Relaxed structures: PtSn2

The outermost plane of Sn on both faces of a (111) film of PtSn2 was replaced by Ru, Ag or In. The film has 9 atoms in its cell. They relaxed, at the in-plane lattice that an earlier step gave it.

A (111) film of PtSn2, about 11 Å thick, relaxed in PBEsol (Quantum ESPRESSO):
9
Lattice="4.5661 0 0 -2.2831 3.9544 0 0 0 22.3103" pbc="T T F"
Sn 0 0 6.505
Pt 0 2.636 7.53
Sn 2.283 1.318 8.329
Sn 0 2.636 10.238
Pt 2.283 1.318 11.155
Sn 0 0 12.072
Sn 2.283 1.318 13.982
Pt 0 0 14.78
Sn 0 2.636 15.806

A (111) film of PtSn2, about 11 Å thick, with Ru for the outermost Sn, spin-polarized, relaxed in PBEsol (Quantum ESPRESSO):
9
Lattice="4.5661 0 0 -2.2831 3.9544 0 0 0 22.2644" pbc="T T F"
Ru 0 0 7.437
Pt 0 2.636 7.517
Sn 2.283 1.318 8.259
Sn 0 2.636 10.219
Pt 2.283 1.318 11.132
Sn 0 0 12.045
Sn 2.283 1.318 14.005
Pt 0 0 14.747
Ru 0 2.636 14.828

A (111) film of PtSn2, about 11 Å thick, with Ag for the outermost Sn, relaxed in PBEsol (Quantum ESPRESSO):
9
Lattice="4.5661 0 0 -2.2831 3.9544 0 0 0 22.2644" pbc="T T F"
Ag 0 0 6.969
Pt 0 2.636 7.673
Sn 2.283 1.318 8.165
Sn 0 2.636 10.277
Pt 2.283 1.318 11.132
Sn 0 0 11.988
Sn 2.283 1.318 14.1
Pt 0 0 14.591
Ag 0 2.636 15.296

A (111) film of PtSn2, about 11 Å thick, with In for the outermost Sn, relaxed in PBEsol (Quantum ESPRESSO):
9
Lattice="4.5661 0 0 -2.2831 3.9544 0 0 0 22.2644" pbc="T T F"
In 0 0 6.478
Pt 0 2.636 7.484
Sn 2.283 1.318 8.292
Sn 0 2.636 10.188
Pt 2.283 1.318 11.132
Sn 0 0 12.077
Sn 2.283 1.318 13.972
Pt 0 0 14.78
In 0 2.636 15.786
